Tetragonal Li3AsO4 from first principles

This crystal was built from Li3VO4 (I-42m) by replacing V by As.

How was it computed?
Structure relaxed by r2SCAN in our DFT code. Relaxed separately: the hybrid HSE06 (our DFT code) and PBEsol (our DFT code).

Computing times, on virtual CPUs of a shared Intel Xeon server
Method | k-points | One run
r2SCAN (our DFT code) | 8×8×8 | 68 s on 1 CPU
PBEsol (our DFT code) | 8×8×8 | 35 s on 1 CPU
r2SCAN+D3(BJ) (our DFT code) | 8×8×8 | 1.7 min on 1 CPU
DSH (VASP) | 5×5×5 | not given
HSE06 (our DFT code) | 4×4×4 | 53 s on 1 CPU
RPA@r2SCAN (VASP) | n/a | not given
One run is the wall time to compute the 8-atom cell from scratch, at fixed geometry with those k-points, plus any analysis of its bands, orbitals and charges, which differs between methods. One run of DSH (VASP) leaves out the run for its permittivity. Semilocal runs correct the energies, forces and stresses of HSE06 (our DFT code) for a coarse k-mesh, and a single run's time leaves them out. The RPA's time for a cell covers about twenty starts of its program, on the primitive cell and several k-meshes, which count as one run.

The HSE06 k-mesh is coarse, which can put its gap about 0.05 eV off.

What does the calculation predict?
Property | r2SCAN | HSE06 | PBEsol
Band gap (eV) | 5.21 | 6.51 | 4.38
Formation energy (eV/atom) | −2.071 | −1.989 | −1.955
Volume per atom (Å³) | 10.35 | 10.41 | 10.43
Mean static permittivity | 5.5 | n/a | 5.9
Bulk modulus (GPa) | n/a | 72 | 69
Harmonic-mean electron mass (m_e) | 0.581 | 0.563 | 0.582

In r2SCAN the gap is indirect; the valence edge is mainly O p; the conduction edge is mainly Li s and O s. The hybrid DSH in the program VASP disagrees on the band gap, giving 9.04 eV.

What has been measured?
A sample of this composition has been made, with a cell that fits Pmn21 (Tarte, 1967).

What is known of its stability?
At 0 K, r2SCAN finds no imaginary vibration at the zone centre. The RPA's numerical error is about 5 meV per atom in a crystal with a clear gap and 15 in one without, or at times three times that, so it doesn't resolve smaller differences. In RPA@r2SCAN (VASP), at the r2SCAN geometry, this crystal's formation energy from the elements is −2.161 eV/atom.

Where are the atoms?
The crystal is tetragonal (I-42m). Its primitive cell in POSCAR format:
Li3AsO4
1.0
-2.2041 2.2041 4.2615
2.2041 -2.2041 4.2615
2.2041 2.2041 -4.2615
Li O As
3 4 1
Direct
0 0 0
0.25 0.75 0.5
0.75 0.25 0.5
0.1631 0.606 0
0.394 0.394 0.5571
0.606 0.1631 0
0.8369 0.8369 0.4429
0.5 0.5 0

Li has 4 O at 1.94 to 2.00 Å; As has 4 O at 1.70 Å.